Relaxed structures: Sc2ZrN3

Films of Sc2ZrN3 with (10-10) faces were cut to different thicknesses. Each has the bulk's composition, and bare surfaces. Indices refer to the conventional cell of the ordered crystal (P-3m1). On the cubic axes of the simpler crystal in which Sc and Zr aren't told apart, (10-10) is of the type {211}. The in-plane lattice was held at the bulk's, and all atoms relaxed.

The (10-10) surface of Sc2ZrN3 (P-3m1), 5.5 Å film, relaxed in r2SCAN:
12
Lattice="3.1997 0 0 0 7.8414 0 0 0 17.5872" pbc="T T F"
N 0 1.2 6.715
Sc 0 5.149 6.73
Zr 1.6 0.156 7.336
N 1.6 4.094 7.438
Sc 0 2.607 8.201
N 0 6.481 8.376
N 1.6 1.36 9.211
Sc 1.6 5.234 9.386
N 0 3.748 10.149
Zr 0 7.685 10.251
Sc 1.6 2.693 10.857
N 1.6 6.641 10.872

The (10-10) surface of Sc2ZrN3 (P-3m1), 5.5 Å film, relaxed in PBEsol:
12
Lattice="3.1774 0 0 0 7.7862 0 0 0 17.5872" pbc="T T F"
N 0 1.194 6.715
Sc 0 5.125 6.74
Zr 1.589 0.15 7.362
N 1.589 4.07 7.442
Sc 0 2.591 8.205
N 0 6.436 8.383
N 1.589 1.351 9.204
Sc 1.589 5.195 9.383
N 0 3.716 10.145
Zr 0 7.636 10.225
Sc 1.589 2.662 10.847
N 1.589 6.592 10.872

The (10-10) surface of Sc2ZrN3 (P-3m1), 8.3 Å film, relaxed in r2SCAN:
18
Lattice="3.1997 0 0 0 7.8414 0 0 0 20.3395" pbc="T T F"
N 0 1.241 6.716
Sc 0 5.153 6.702
Zr 1.6 0.158 7.27
N 1.6 4.072 7.454
Sc 0 2.629 8.231
N 0 6.5 8.345
N 1.6 1.29 9.22
Sc 1.6 5.212 9.316
Zr 0 0 10.17
N 0 3.921 10.17
Sc 1.6 2.629 11.023
N 1.6 6.551 11.119
N 0 1.341 11.994
Sc 0 5.212 12.108
N 1.6 3.769 12.885
Zr 1.6 7.683 13.069
Sc 0 2.688 13.638
N 0 6.6 13.624

The (10-10) surface of Sc2ZrN3 (P-3m1), 8.3 Å film, relaxed in PBEsol:
18
Lattice="3.1774 0 0 0 7.7862 0 0 0 20.3395" pbc="T T F"
N 0 1.239 6.728
Sc 0 5.113 6.726
Zr 1.589 0.161 7.323
N 1.589 4.051 7.46
Sc 0 2.609 8.258
N 0 6.456 8.344
N 1.589 1.296 9.214
Sc 1.589 5.179 9.325
Zr 0 0 10.17
N 0 3.893 10.17
Sc 1.589 2.607 11.014
N 1.589 6.49 11.125
N 0 1.331 11.996
Sc 0 5.177 12.081
N 1.589 3.735 12.88
Zr 1.589 7.625 13.016
Sc 0 2.673 13.614
N 0 6.547 13.612

The (10-10) surface of Sc2ZrN3 (P-3m1), 11.0 Å film, relaxed in r2SCAN:
24
Lattice="3.1997 0 0 0 7.8414 0 0 0 23.0918" pbc="T T F"
N 0 1.255 6.704
Sc 0 5.146 6.683
Zr 1.6 0.165 7.231
N 1.6 4.066 7.458
Sc 0 2.627 8.238
N 0 6.488 8.337
N 1.6 1.299 9.216
Sc 1.6 5.211 9.291
Zr 0 7.825 10.123
N 0 3.916 10.196
Sc 1.6 2.646 11.056
N 1.6 6.559 11.094
N 0 1.283 11.998
Sc 0 5.195 12.036
N 1.6 3.926 12.896
Zr 1.6 0.016 12.969
Sc 0 2.631 13.801
N 0 6.542 13.875
N 1.6 1.353 14.755
Sc 1.6 5.214 14.854
N 0 3.775 15.634
Zr 0 7.676 15.861
Sc 1.6 2.695 16.408
N 1.6 6.587 16.388

The (10-10) surface of Sc2ZrN3 (P-3m1), 11.0 Å film, relaxed in PBEsol:
24
Lattice="3.1774 0 0 0 7.7862 0 0 0 23.0918" pbc="T T F"
N 0 1.253 6.733
Sc 0 5.108 6.719
Zr 1.589 0.168 7.3
N 1.589 4.041 7.47
Sc 0 2.611 8.274
N 0 6.444 8.341
N 1.589 1.296 9.223
Sc 1.589 5.18 9.312
Zr 0 7.773 10.148
N 0 3.889 10.198
Sc 1.589 2.625 11.061
N 1.589 6.502 11.097
N 0 1.285 11.994
Sc 0 5.161 12.031
Zr 1.589 0.013 12.944
N 1.589 3.897 12.894
Sc 0 2.606 13.779
N 0 6.49 13.869
N 1.589 1.343 14.751
Sc 1.589 5.175 14.818
N 0 3.746 15.621
Zr 0 7.618 15.792
Sc 1.589 2.679 16.373
N 1.589 6.533 16.359
